Relaxed structures: Ti4GeN2

A uniaxial stress strained Ti4GeN2 along [100]. Positive strain is tensile. Indices refer to the conventional cell of the ordered crystal (Cmcm). The atoms and the rest of the lattice relaxed, so that the only stress is the imposed one.

Ti4GeN2 (Cmcm), relaxed in PBEsol (VASP):
{"group": "Cmcm", "cell": {"a": 3.16, "b": 10.097, "c": 10.582}, "sites": [["Ge", "4c", 0, 0.1105, 0.75], ["N", "8f", 0, 0.3664, 0.5613], ["Ti", "4a", 0, 0, 0], ["Ti", "4c", 0, 0.4166, 0.75], ["Ti", "8f", 0, 0.259, 0.1036]]}

Ti4GeN2 (Cmcm), -1.5% uniaxial strain along [100], relaxed in r2SCAN (VASP):
{"group": "Cmcm", "cell": {"a": 3.141, "b": 10.261, "c": 10.672}, "sites": [["Ge", "4c", 0, 0.1081, 0.75], ["N", "8f", 0, 0.3658, 0.5612], ["Ti", "4a", 0, 0, 0], ["Ti", "4c", 0, 0.4155, 0.75], ["Ti", "8f", 0, 0.2603, 0.1045]]}

Ti4GeN2 (Cmcm), -1.5% uniaxial strain along [100], relaxed in PBEsol (VASP):
{"group": "Cmcm", "cell": {"a": 3.111, "b": 10.165, "c": 10.626}, "sites": [["Ge", "4c", 0, 0.1097, 0.75], ["N", "8f", 0, 0.3664, 0.5612], ["Ti", "4a", 0, 0, 0], ["Ti", "4c", 0, 0.4151, 0.75], ["Ti", "8f", 0, 0.2596, 0.1036]]}

Ti4GeN2 (Cmcm), +1.5% uniaxial strain along [100], relaxed in r2SCAN (VASP):
{"group": "Cmcm", "cell": {"a": 3.237, "b": 10.15, "c": 10.591}, "sites": [["Ge", "4c", 0, 0.1094, 0.75], ["N", "8f", 0, 0.3658, 0.5614], ["Ti", "4a", 0, 0, 0], ["Ti", "4c", 0, 0.4179, 0.75], ["Ti", "8f", 0, 0.2597, 0.1044]]}

Ti4GeN2 (Cmcm), +1.5% uniaxial strain along [100], relaxed in PBEsol (VASP):
{"group": "Cmcm", "cell": {"a": 3.205, "b": 10.047, "c": 10.545}, "sites": [["Ge", "4c", 0, 0.111, 0.75], ["N", "8f", 0, 0.3663, 0.5613], ["Ti", "4a", 0, 0, 0], ["Ti", "4c", 0, 0.4176, 0.75], ["Ti", "8f", 0, 0.2588, 0.1036]]}

Ti4GeN2 (Cmcm), +3% uniaxial strain along [100], relaxed in r2SCAN (VASP):
{"group": "Cmcm", "cell": {"a": 3.285, "b": 10.098, "c": 10.551}, "sites": [["Ge", "4c", 0, 0.1098, 0.75], ["N", "8f", 0, 0.3656, 0.5616], ["Ti", "4a", 0, 0, 0], ["Ti", "4c", 0, 0.4189, 0.75], ["Ti", "8f", 0, 0.2596, 0.1044]]}

Ti4GeN2 (Cmcm), +3% uniaxial strain along [100], relaxed in PBEsol (VASP):
{"group": "Cmcm", "cell": {"a": 3.253, "b": 9.993, "c": 10.506}, "sites": [["Ge", "4c", 0, 0.1115, 0.75], ["N", "8f", 0, 0.3662, 0.5614], ["Ti", "4a", 0, 0, 0], ["Ti", "4c", 0, 0.4187, 0.75], ["Ti", "8f", 0, 0.2587, 0.1037]]}

Ti4GeN2 (Cmcm), +3% uniaxial strain along [100], other dimensions held, relaxed in r2SCAN (VASP):
{"group": "Cmcm", "cell": {"a": 3.285, "b": 10.204, "c": 10.631}, "sites": [["Ge", "4c", 0, 0.1095, 0.75], ["N", "8f", 0, 0.3653, 0.5616], ["Ti", "4a", 0, 0, 0], ["Ti", "4c", 0, 0.4181, 0.75], ["Ti", "8f", 0, 0.2595, 0.1041]]}

Ti4GeN2 (Cmcm), +3% uniaxial strain along [100], other dimensions held, relaxed in PBEsol (VASP):
{"group": "Cmcm", "cell": {"a": 3.253, "b": 10.104, "c": 10.585}, "sites": [["Ge", "4c", 0, 0.1112, 0.75], ["N", "8f", 0, 0.3659, 0.5614], ["Ti", "4a", 0, 0, 0], ["Ti", "4c", 0, 0.418, 0.75], ["Ti", "8f", 0, 0.2584, 0.1033]]}
